Relaxed structures: Ba2UNiO6

In Ba2UNiO6, a fraction x of the Ba atoms was replaced by Sr. Every composition used one cell of 10 atoms with 2 of these sites, and the atoms and the lattice relaxed.

Ba2UNiO6 (Fm-3m), spin-polarized, relaxed in PBEsol+U (our DFT code):
{"group": "Fm-3m", "cell": {"a": 8.26}, "sites": [["Ba", "8c", 0.25, 0.25, 0.25], ["Ni", "4b", 0, 0, 0.5], ["O", "24e", 0, 0, 0.252], ["U", "4a", 0, 0, 0]]}

Ba2UNiO6 (Fm-3m), spin-polarized, relaxed in TM (VASP):
{"group": "Fm-3m", "cell": {"a": 8.308}, "sites": [["Ba", "8c", 0.25, 0.25, 0.25], ["Ni", "4b", 0, 0, 0.5], ["O", "24e", 0, 0, 0.2509], ["U", "4a", 0, 0, 0]]}

Ba2UNiO6 (Fm-3m), spin-polarized, relaxed in HISS (our DFT code):
{"group": "Fm-3m", "cell": {"a": 8.302}, "sites": [["Ba", "8c", 0.25, 0.25, 0.25], ["Ni", "4b", 0, 0, 0.5], ["O", "24e", 0, 0, 0.2472], ["U", "4a", 0, 0, 0]]}

BaSrUNiO6 (F-43m), spin-polarized, unstable to distortion according to a learned potential, relaxed in PBEsol+U (our DFT code):
{"group": "F-43m", "cell": {"a": 8.189}, "sites": [["Ba", "4d", 0.25, 0.25, 0.75], ["Ni", "4b", 0, 0, 0.5], ["O", "24f", 0, 0, 0.2535], ["Sr", "4c", 0.25, 0.25, 0.25], ["U", "4a", 0, 0, 0]]}

BaSrUNiO6 (F-43m), spin-polarized, unstable to distortion according to a learned potential, relaxed in r2SCAN (our DFT code):
{"group": "F-43m", "cell": {"a": 8.253}, "sites": [["Ba", "4d", 0.25, 0.25, 0.75], ["Ni", "4b", 0, 0, 0.5], ["O", "24f", 0, 0, 0.2514], ["Sr", "4c", 0.25, 0.25, 0.25], ["U", "4a", 0, 0, 0]]}

BaSrUNiO6 (F-43m), spin-polarized, unstable to distortion according to a learned potential, relaxed in TM (VASP):
{"group": "F-43m", "cell": {"a": 8.239}, "sites": [["Ba", "4d", 0.25, 0.25, 0.75], ["Ni", "4b", 0, 0, 0.5], ["O", "24f", 0, 0, 0.2521], ["Sr", "4c", 0.25, 0.25, 0.25], ["U", "4a", 0, 0, 0]]}

BaSrUNiO6 (F-43m), spin-polarized, unstable to distortion according to a learned potential, relaxed in HISS (our DFT code):
{"group": "F-43m", "cell": {"a": 8.226}, "sites": [["Ba", "4d", 0.25, 0.25, 0.75], ["Ni", "4b", 0, 0, 0.5], ["O", "24f", 0, 0, 0.2486], ["Sr", "4c", 0.25, 0.25, 0.25], ["U", "4a", 0, 0, 0]]}

BaSrUNiO6 (F-43m), spin-polarized, unstable to distortion according to a learned potential, relaxed in HSE06 (our DFT code):
{"group": "F-43m", "cell": {"a": 8.254}, "sites": [["Ba", "4d", 0.25, 0.25, 0.75], ["Ni", "4b", 0, 0, 0.5], ["O", "24f", 0, 0, 0.249], ["Sr", "4c", 0.25, 0.25, 0.25], ["U", "4a", 0, 0, 0]]}

Sr2UNiO6 (Fm-3m), spin-polarized, unstable to distortion according to a learned potential, relaxed in PBEsol+U (our DFT code):
{"group": "Fm-3m", "cell": {"a": 8.114}, "sites": [["Ni", "4b", 0, 0, 0.5], ["O", "24e", 0, 0, 0.2549], ["Sr", "8c", 0.25, 0.25, 0.25], ["U", "4a", 0, 0, 0]]}

Sr2UNiO6 (Fm-3m), spin-polarized, unstable to distortion according to a learned potential, relaxed in TM (VASP):
{"group": "Fm-3m", "cell": {"a": 8.164}, "sites": [["Ni", "4b", 0, 0, 0.5], ["O", "24e", 0, 0, 0.2534], ["Sr", "8c", 0.25, 0.25, 0.25], ["U", "4a", 0, 0, 0]]}

Sr2UNiO6 (Fm-3m), spin-polarized, unstable to distortion according to a learned potential, relaxed in HISS (our DFT code):
{"group": "Fm-3m", "cell": {"a": 8.145}, "sites": [["Ni", "4b", 0, 0, 0.5], ["O", "24e", 0, 0, 0.25], ["Sr", "8c", 0.25, 0.25, 0.25], ["U", "4a", 0, 0, 0]]}
